Relaxed structures from a DFT study of interstitial H in ZrSiO4 (I41/amd)

They can include metastable forms and reference structures, such as a clean host or a free molecule. Learned potentials proposed many of the starting structures, and made any amorphous part.

A periodic cell (HO64Si16Zr16, charge +1), relaxed in DD-RSH-CAM:
97
Lattice="6.6226 -6.6226 5.988 6.6226 6.6226 5.988 -6.6226 -6.6226 5.988" pbc="T T T"
H 1.289 0.323 1.419
O -1.199 -1.653 2.636
O 1.209 -1.712 2.657
Si -0.002 -1.662 3.732
Zr 3.31 1.67 3.757
O 3.299 -0.449 4.139
O 3.325 -2.872 4.16
O -0.015 -2.864 4.815
O 0.008 -0.438 4.791
Zr 0.003 -4.963 5.241
Si 3.307 -1.653 5.228
O 2.126 -4.964 5.641
O -4.537 -4.923 5.63
O -2.109 -4.984 5.661
O 4.566 -5.012 5.687
O 2.104 1.653 5.665
O 4.519 1.652 5.651
O 2.098 -1.653 6.307
O 4.517 -1.651 6.302
Si 3.324 -4.972 6.73
Si -3.329 -4.945 6.714
Zr -0.007 -1.657 6.729
Zr 6.613 -1.644 6.726
Si 3.314 1.653 6.735
Zr 6.595 4.828 6.721
O -0.001 -6.169 7.137
O -0.002 -3.754 7.149
O 6.59 -3.769 7.122
O 6.612 2.822 7.145
O 6.617 0.426 7.151
O 6.95 -6.186 7.308
O -3.517 -6.177 7.764
O 3.313 -6.178 7.809
O -3.3 -3.759 7.808
O 3.308 -3.762 7.804
O 3.316 0.448 7.813
O 3.322 2.863 7.808
Zr -3.311 -8.313 8.225
Zr 3.296 -8.279 8.233
Si -0.011 -4.966 8.217
Zr 3.299 -1.657 8.228
Si 6.62 1.621 8.236
Si 6.635 -4.848 8.294
O -1.218 -8.261 8.633
O 1.199 -8.273 8.634
O 5.407 -1.66 8.642
O 7.819 -1.672 8.645
O -1.216 -1.638 8.655
O 1.197 -1.64 8.658
O -1.232 -4.994 9.28
O 1.189 -4.97 9.302
O 5.398 -4.974 9.284
O 5.415 1.646 9.308
O 7.83 1.645 9.303
O 7.831 -4.846 9.354
Si -0.009 -8.267 9.704
Zr 3.286 -4.968 9.721
Si 6.611 -1.652 9.723
Si -0.012 -1.636 9.736
Zr 9.922 1.646 9.72
Zr 3.321 1.656 9.716
O 3.315 -9.485 10.139
O 3.304 -7.07 10.141
O 3.299 -2.866 10.141
O 3.29 -0.444 10.149
O 9.929 -0.446 10.144
O 9.939 -2.863 10.15
O -0.012 -9.482 10.771
O -0.008 -7.07 10.79
O -0.025 -2.873 10.794
O 6.591 -2.854 10.807
O -0.013 -0.443 10.842
O 6.618 -0.441 10.796
Zr 0.004 -11.542 11.13
Si 3.306 -8.279 11.219
Zr -0.006 -4.996 11.199
Zr 6.612 -4.961 11.245
Si 3.289 -1.658 11.218
Si 9.927 -1.652 11.222
O 2.086 -4.973 11.639
O 4.506 -4.969 11.633
O 2.093 -8.287 12.292
O 4.514 -8.273 12.297
O 2.069 -1.68 12.287
O 8.722 -1.656 12.297
O 11.14 -1.651 12.298
O 4.491 -1.643 12.304
Si 3.299 -4.976 12.711
Zr 6.612 -1.644 12.703
O 6.613 -6.171 13.127
O 6.609 -3.754 13.126
O 3.302 -6.178 13.793
O 3.299 -3.767 13.79
Zr 3.309 -8.277 14.211
Si 6.614 -4.963 14.195
O 5.412 -4.959 15.28
O 7.822 -4.96 15.27

A periodic cell (HO64Si16Zr16, net moment 1 μB), relaxed in DD-RSH-CAM:
97
Lattice="6.6226 -6.6226 5.988 6.6226 6.6226 5.988 -6.6226 -6.6226 5.988" pbc="T T T"
O -1.215 -1.73 2.659
O 1.213 -1.726 2.659
Si -0.001 -1.687 3.743
Zr 3.311 1.652 3.73
O 3.318 -2.874 4.155
O 3.297 -0.456 4.151
O 0 -2.891 4.825
O -0.001 -0.486 4.859
Zr -0.001 -4.978 5.23
Si 3.31 -1.665 5.23
O -4.516 -4.97 5.645
O 4.515 -4.97 5.645
O 4.516 1.644 5.649
O -2.102 -4.983 5.653
O 2.1 -4.983 5.652
O 2.099 1.645 5.651
O 2.106 -1.67 6.311
O 4.521 -1.657 6.303
Si -3.313 -4.976 6.726
Si 3.311 -4.975 6.725
Zr -0.001 -1.673 6.732
Zr 6.622 -1.663 6.725
Si 3.308 1.644 6.727
Zr 6.623 4.939 6.709
O 6.622 -6.154 7.096
O 6.622 -3.749 7.129
O 6.622 0.435 7.15
O 6.622 2.845 7.133
O -0.001 -6.189 7.151
O -0.001 -3.774 7.152
O -3.326 -6.185 7.803
O 3.325 -6.184 7.804
O -3.304 -3.766 7.8
O 3.302 -3.767 7.8
O 3.309 0.438 7.804
O 3.306 2.854 7.8
Zr -3.311 -8.293 8.224
Zr 3.309 -8.293 8.225
Si -0.001 -4.981 8.226
Si 6.622 -4.953 8.212
Zr 3.312 -1.666 8.222
Si 6.622 1.647 8.222
O -1.209 -8.283 8.642
O 1.208 -8.283 8.642
O -1.21 -1.671 8.643
O 1.208 -1.671 8.643
O 5.413 -1.665 8.646
O 7.831 -1.665 8.646
H 6.602 -6.632 8.971
O -1.21 -4.979 9.301
O 1.208 -4.979 9.301
O 5.407 -4.911 9.295
O 7.835 -4.914 9.296
O 5.413 1.648 9.297
O 7.83 1.648 9.297
Si -0.001 -8.282 9.718
Zr 3.31 -4.969 9.72
Si -0.001 -1.666 9.717
Si 6.622 -1.664 9.721
Zr 3.312 1.648 9.723
Zr 9.932 1.648 9.721
O 3.302 -9.497 10.143
O 3.325 -7.079 10.139
O 3.306 -2.872 10.143
O 9.938 -2.872 10.143
O 3.309 -0.455 10.139
O 9.935 -0.455 10.139
O -0.001 -9.489 10.792
O -0.001 -7.074 10.793
O -0.001 -2.874 10.796
O 6.622 -2.863 10.809
O -0.001 -0.46 10.789
O 6.622 -0.453 10.793
Zr 0 -11.59 11.21
Si 3.311 -8.287 11.218
Zr 0 -4.983 11.221
Zr 6.622 -4.955 11.234
Si 3.308 -1.662 11.216
Si 9.935 -1.662 11.216
O 2.106 -4.979 11.637
O 4.522 -4.978 11.64
O 2.1 -8.28 12.291
O 4.515 -8.292 12.298
O 2.099 -1.662 12.292
O 4.516 -1.661 12.294
O 8.729 -1.661 12.295
O 11.145 -1.662 12.292
Si 3.313 -4.978 12.715
Zr 6.621 -1.658 12.71
O 6.622 -6.18 13.142
O 6.622 -3.766 13.136
O 3.312 -6.185 13.792
O 3.315 -3.768 13.788
Zr 3.309 -8.288 14.209
Si 6.622 -4.974 14.214
O 5.413 -4.97 15.288
O 7.831 -4.97 15.288

A periodic cell (HO64Si16Zr16, charge -1), relaxed in DD-RSH-CAM:
97
Lattice="6.6226 -6.6226 5.988 6.6226 6.6226 5.988 -6.6226 -6.6226 5.988" pbc="T T T"
O -1.24 -1.77 2.619
O 1.239 -1.765 2.622
H -0.007 -0.009 2.983
Si -0.002 -1.473 3.673
Zr 3.291 1.657 3.736
O 3.327 -2.876 4.158
O 3.29 -0.459 4.155
O -0.002 -2.783 4.767
O 0 -0.448 4.977
Zr -0.001 -4.894 5.198
Si 3.318 -1.668 5.231
O -4.499 -4.969 5.638
O -2.093 -4.968 5.649
O 2.091 -4.968 5.649
O 4.497 -4.97 5.638
O 4.516 1.636 5.649
O 2.101 1.652 5.67
O 2.124 -1.671 6.317
O 4.529 -1.671 6.307
Si -3.305 -4.972 6.724
Si 3.303 -4.972 6.724
Zr -0.001 -1.655 6.709
Si 3.314 1.642 6.731
Zr 6.621 4.926 6.691
Zr 6.622 -1.746 6.758
O 6.623 -6.192 6.977
O -0.001 -6.179 7.144
O -0.001 -3.767 7.128
O 6.623 2.815 7.106
O 6.622 -3.857 7.189
O 6.622 0.405 7.161
O -3.334 -6.182 7.8
O 3.333 -6.182 7.8
O -3.297 -3.764 7.797
O 3.295 -3.764 7.797
O 3.317 0.435 7.806
O 3.309 2.851 7.802
Zr -3.331 -8.297 8.219
Zr 3.329 -8.297 8.218
Si -0.001 -4.972 8.214
Zr 3.308 -1.67 8.22
Si 6.622 1.634 8.211
Si 6.621 -5.167 8.282
O -1.218 -1.688 8.636
O 1.215 -1.688 8.635
O -1.211 -8.286 8.654
O 1.209 -8.287 8.655
O 5.413 -1.679 8.655
O 7.83 -1.679 8.654
O -1.211 -4.976 9.289
O 1.209 -4.976 9.289
O 5.382 -4.871 9.335
O 7.861 -4.876 9.335
O 5.413 1.662 9.289
O 7.83 1.662 9.289
Si -0.001 -8.291 9.729
Zr 3.33 -4.966 9.724
Si -0.001 -1.685 9.698
Si 6.622 -1.651 9.732
Zr 3.308 1.652 9.723
Zr 9.935 1.652 9.723
O 3.295 -9.499 10.146
O 3.333 -7.082 10.142
O 3.308 -2.869 10.142
O 9.934 -2.869 10.142
O 3.317 -0.452 10.137
O 9.926 -0.452 10.137
O -0.001 -0.472 10.748
O -0.001 -9.496 10.816
O -0.001 -7.084 10.799
O -0.001 -2.891 10.782
O 6.623 -2.832 10.837
O 6.622 -0.422 10.783
Zr -0.001 -11.607 11.234
Si 3.303 -8.291 11.219
Zr -0.001 -5.007 11.212
Si 3.314 -1.659 11.212
Si 9.929 -1.659 11.211
Zr 6.622 -4.943 11.252
O 2.106 -4.987 11.636
O 4.521 -4.971 11.659
O 2.091 -8.294 12.294
O 4.497 -8.293 12.305
O 2.1 -1.669 12.273
O 4.515 -1.653 12.294
O 8.728 -1.653 12.295
O 11.144 -1.669 12.272
Si 3.306 -4.981 12.72
Zr 6.622 -1.633 12.719
O 6.622 -3.75 13.149
O 6.622 -6.168 13.184
O 3.303 -6.188 13.794
O 3.311 -3.771 13.79
Zr 3.313 -8.292 14.208
Si 6.622 -4.955 14.233
O 5.405 -4.952 15.296
O 7.838 -4.952 15.296

A periodic cell (HO64Si16Zr16, net moment 1 μB), relaxed in DD-RSH-CAM:
97
Lattice="6.6226 -6.6226 5.988 6.6226 6.6226 5.988 -6.6226 -6.6226 5.988" pbc="T T T"
H 1.3 0.342 1.419
O -1.231 -1.656 2.7
O 1.225 -1.695 2.701
Si -0.006 -1.66 3.744
Zr 3.313 1.667 3.758
O 3.303 -0.448 4.141
O 3.327 -2.88 4.161
O -0.011 -2.866 4.829
O 0.009 -0.437 4.81
Zr 0.003 -4.967 5.236
Si 3.305 -1.655 5.22
O 2.127 -4.965 5.642
O -4.531 -4.925 5.626
O 4.507 1.643 5.643
O -2.107 -4.982 5.663
O 4.564 -5.014 5.684
O 2.096 1.654 5.671
O 2.099 -1.657 6.3
O 4.514 -1.653 6.298
Si 3.327 -4.974 6.729
Si -3.326 -4.941 6.712
Zr -0.006 -1.654 6.726
Zr 6.611 -1.643 6.72
Si 3.31 1.65 6.733
Zr 6.597 4.883 6.725
O 0.003 -6.162 7.137
O 6.582 -3.747 7.129
O 6.582 2.756 7.127
O -0.004 -3.752 7.152
O 6.62 0.381 7.177
O 6.966 -6.142 7.303
O -3.498 -6.162 7.773
O 3.302 -6.174 7.811
O -3.301 -3.751 7.798
O 3.313 -3.761 7.798
O 3.316 0.441 7.805
O 3.309 2.85 7.814
Zr -3.326 -8.312 8.207
Zr 3.318 -8.285 8.209
Si -0.009 -4.961 8.222
Zr 3.302 -1.659 8.223
Si 6.611 1.603 8.234
Si 6.64 -4.831 8.295
O -1.221 -8.257 8.64
O 1.203 -8.27 8.639
O 5.401 -1.663 8.645
O 7.821 -1.681 8.648
O -1.217 -1.634 8.635
O 1.198 -1.642 8.638
O -1.235 -4.991 9.275
O 1.194 -4.966 9.3
O 5.402 -4.973 9.284
O 5.411 1.63 9.319
O 7.827 1.643 9.304
O 7.833 -4.838 9.357
Si -0.007 -8.258 9.706
Zr 3.284 -4.97 9.72
Si 6.609 -1.654 9.721
Si -0.011 -1.635 9.719
Zr 9.916 1.643 9.718
Zr 3.321 1.655 9.709
O 3.309 -9.492 10.144
O 3.293 -7.064 10.145
O 3.315 -2.866 10.134
O 9.92 -2.866 10.135
O 3.309 -0.445 10.14
O 9.91 -0.449 10.137
O -0.026 -2.879 10.748
O -0.011 -9.482 10.768
O -0.007 -7.063 10.795
O 6.585 -2.863 10.794
O -0.007 -0.412 10.781
O 6.619 -0.436 10.785
Zr 0.003 -11.557 11.134
Si 3.304 -8.278 11.213
Zr -0.009 -4.961 11.228
Zr 6.613 -4.956 11.248
Si 3.328 -1.657 11.216
Si 9.889 -1.66 11.217
O 2.091 -4.972 11.637
O 4.509 -4.97 11.636
O 2.095 -8.29 12.291
O 4.513 -8.271 12.289
O 2.159 -1.671 12.311
O 8.661 -1.659 12.266
O 11.048 -1.675 12.316
O 4.547 -1.641 12.282
Si 3.3 -4.974 12.709
Zr 6.614 -1.645 12.709
O 6.611 -6.168 13.133
O 6.606 -3.757 13.128
O 3.298 -6.178 13.788
O 3.308 -3.773 13.794
Zr 3.304 -8.275 14.21
Si 6.611 -4.96 14.199
O 7.819 -4.95 15.272
O 5.407 -4.949 15.28

A periodic cell (HO64Si16Zr16, atomic moments summing to 0.7 μB), relaxed in r2SCAN:
97
Lattice="6.6226 -6.6226 5.988 6.6226 6.6226 5.988 -6.6226 -6.6226 5.988" pbc="T T T"
H 1.666 1.637 1.509
O -1.212 -1.664 2.683
O 1.228 -1.64 2.68
Si 0.008 -1.655 3.754
Zr 3.338 1.655 3.768
O 3.315 -2.875 4.178
O 3.317 -0.433 4.18
O 0.015 -2.878 4.823
O 0.003 -0.439 4.83
Zr 0.003 -4.967 5.251
Si 3.317 -1.655 5.251
O -4.5 -4.968 5.611
O -2.082 -4.968 5.668
O 2.095 -4.968 5.678
O 4.529 -4.968 5.663
O 2.102 1.655 5.684
O 4.544 1.655 5.674
O 2.098 -1.656 6.323
O 4.539 -1.653 6.319
Si -3.306 -4.968 6.744
Si 3.318 -4.968 6.747
Zr 0.007 -1.658 6.746
Zr 6.627 -1.653 6.746
Si 3.324 1.655 6.748
Zr 6.627 4.962 6.747
O 0.005 -6.188 7.174
O 6.56 -6.198 7.173
O 0.005 -3.747 7.174
O 6.563 -3.738 7.172
O 6.636 0.434 7.172
O 6.636 2.875 7.172
O -3.229 -6.198 7.819
O 3.325 -6.188 7.817
O -3.233 -3.738 7.819
O 3.324 -3.747 7.817
O 3.327 0.433 7.816
O 3.327 2.876 7.816
Zr -3.299 -8.282 8.245
Zr 3.321 -8.278 8.245
Si 0.012 -4.968 8.245
Si 6.636 -4.968 8.248
Zr 3.321 -1.658 8.245
Si 6.635 1.655 8.243
O -1.211 -8.284 8.672
O 1.23 -8.28 8.668
O -1.211 -1.652 8.672
O 1.23 -1.657 8.668
O 7.851 -1.673 8.668
O 5.411 -1.649 8.671
O -1.2 -4.967 9.328
O 1.235 -4.968 9.313
O 5.411 -4.967 9.323
O 5.417 1.655 9.313
O 7.854 1.655 9.315
O 7.829 -4.967 9.38
Si 0.011 -8.28 9.74
Zr 3.326 -4.968 9.74
Si 0.011 -1.656 9.741
Si 6.631 -1.658 9.743
Zr 3.329 1.655 9.727
Zr 9.934 1.655 9.743
O 3.325 -9.497 10.161
O 3.314 -7.057 10.168
O 3.314 -2.878 10.168
O 9.94 -2.879 10.168
O 3.325 -0.439 10.16
O 9.938 -0.437 10.166
O 0.011 -9.502 10.811
O 0.013 -7.06 10.813
O 0.013 -2.875 10.813
O 6.626 -2.874 10.819
O 0.011 -0.434 10.811
O 6.637 -0.435 10.811
Zr -0.008 -11.59 11.223
Si 3.32 -8.281 11.237
Zr 0.017 -4.968 11.237
Si 3.32 -1.655 11.237
Si 9.94 -1.657 11.239
Zr 6.623 -4.968 11.251
O 2.098 -4.968 11.665
O 4.534 -4.968 11.665
O 2.1 -8.295 12.311
O 4.54 -8.271 12.308
O 4.54 -1.664 12.308
O 8.721 -1.656 12.311
O 11.162 -1.661 12.308
O 2.1 -1.639 12.312
Si 3.316 -4.968 12.737
Zr 6.63 -1.655 12.735
O 6.625 -6.189 13.163
O 6.624 -3.746 13.163
O 3.316 -6.188 13.808
O 3.316 -3.747 13.807
Zr 3.323 -8.276 14.233
Si 6.628 -4.968 14.231
O 5.408 -4.968 15.305
O 7.849 -4.968 15.295
